Relaxed structures: K2PtC2

In K2PtC2, one Pt atom in 6 was replaced by Co, Cu or Au. All runs used one cell of 30 atoms, in which the atoms and the lattice relaxed.

Co substituting for Pt in K2PtC2 (P-3m1), 1 in 6, spin-polarized, relaxed in r2SCAN (VASP):
{"group": "P-31m", "cell": {"a": 8.899, "c": 10.353}, "sites": [["C", "2e", 0, 0, 0.1925], ["C", "2e", 0, 0, 0.3164], ["C", "4h", "1/3", "2/3", 0.189], ["C", "4h", "1/3", "2/3", 0.311], ["Co", "1b", 0, 0, 0.5], ["K", "6k", 0, 0.3349, 0.8612], ["K", "6k", 0, 0.3377, 0.3558], ["Pt", "1a", 0, 0, 0], ["Pt", "2c", "1/3", "2/3", 0], ["Pt", "2d", "1/3", "2/3", 0.5]]}

Co substituting for Pt in K2PtC2 (P-3m1), 1 in 6, spin-polarized, relaxed in PBEsol (VASP):
{"group": "P-31m", "cell": {"a": 8.838, "c": 10.319}, "sites": [["C", "2e", 0, 0, 0.1929], ["C", "2e", 0, 0, 0.3183], ["C", "4h", "1/3", "2/3", 0.1885], ["C", "4h", "1/3", "2/3", 0.3114], ["Co", "1b", 0, 0, 0.5], ["K", "6k", 0, 0.3335, 0.3622], ["K", "6k", 0, 0.3346, 0.8621], ["Pt", "1a", 0, 0, 0], ["Pt", "2c", "1/3", "2/3", 0], ["Pt", "2d", "1/3", "2/3", 0.5]]}

Cu substituting for Pt in K2PtC2 (P-3m1), 1 in 6, relaxed in r2SCAN (VASP):
{"group": "P-31m", "cell": {"a": 8.903, "c": 10.342}, "sites": [["C", "2e", 0, 0, 0.1939], ["C", "2e", 0, 0, 0.3175], ["C", "4h", "1/3", "2/3", 0.1888], ["C", "4h", "1/3", "2/3", 0.3111], ["Cu", "1b", 0, 0, 0.5], ["K", "6k", 0, 0.3347, 0.8626], ["K", "6k", 0, 0.3412, 0.3528], ["Pt", "1a", 0, 0, 0], ["Pt", "2c", "1/3", "2/3", 0], ["Pt", "2d", "1/3", "2/3", 0.5]]}

Cu substituting for Pt in K2PtC2 (P-3m1), 1 in 6, relaxed in PBEsol (VASP):
{"group": "P-31m", "cell": {"a": 8.846, "c": 10.317}, "sites": [["C", "2e", 0, 0, 0.1933], ["C", "2e", 0, 0, 0.3179], ["C", "4h", "1/3", "2/3", 0.1884], ["C", "4h", "1/3", "2/3", 0.3116], ["Cu", "1b", 0, 0, 0.5], ["K", "6k", 0, 0.3347, 0.8651], ["K", "6k", 0, 0.3414, 0.3545], ["Pt", "1a", 0, 0, 0], ["Pt", "2c", "1/3", "2/3", 0], ["Pt", "2d", "1/3", "2/3", 0.5]]}

Au substituting for Pt in K2PtC2 (P-3m1), 1 in 6, relaxed in r2SCAN (VASP):
{"group": "P-31m", "cell": {"a": 8.908, "c": 10.426}, "sites": [["Au", "1b", 0, 0, 0.5], ["C", "2e", 0, 0, 0.1882], ["C", "2e", 0, 0, 0.3096], ["C", "4h", "1/3", "2/3", 0.1891], ["C", "4h", "1/3", "2/3", 0.3108], ["K", "6k", 0, 0.3347, 0.8635], ["K", "6k", 0, 0.3428, 0.3532], ["Pt", "1a", 0, 0, 0], ["Pt", "2c", "1/3", "2/3", 0], ["Pt", "2d", "1/3", "2/3", 0.5]]}

Au substituting for Pt in K2PtC2 (P-3m1), 1 in 6, relaxed in PBEsol (VASP):
{"group": "P-31m", "cell": {"a": 8.854, "c": 10.399}, "sites": [["Au", "1b", 0, 0, 0.5], ["C", "2e", 0, 0, 0.1878], ["C", "2e", 0, 0, 0.3101], ["C", "4h", "1/3", "2/3", 0.1886], ["C", "4h", "1/3", "2/3", 0.3113], ["K", "6k", 0, 0.3346, 0.866], ["K", "6k", 0, 0.3432, 0.3552], ["Pt", "1a", 0, 0, 0], ["Pt", "2c", "1/3", "2/3", 0], ["Pt", "2d", "1/3", "2/3", 0.5]]}
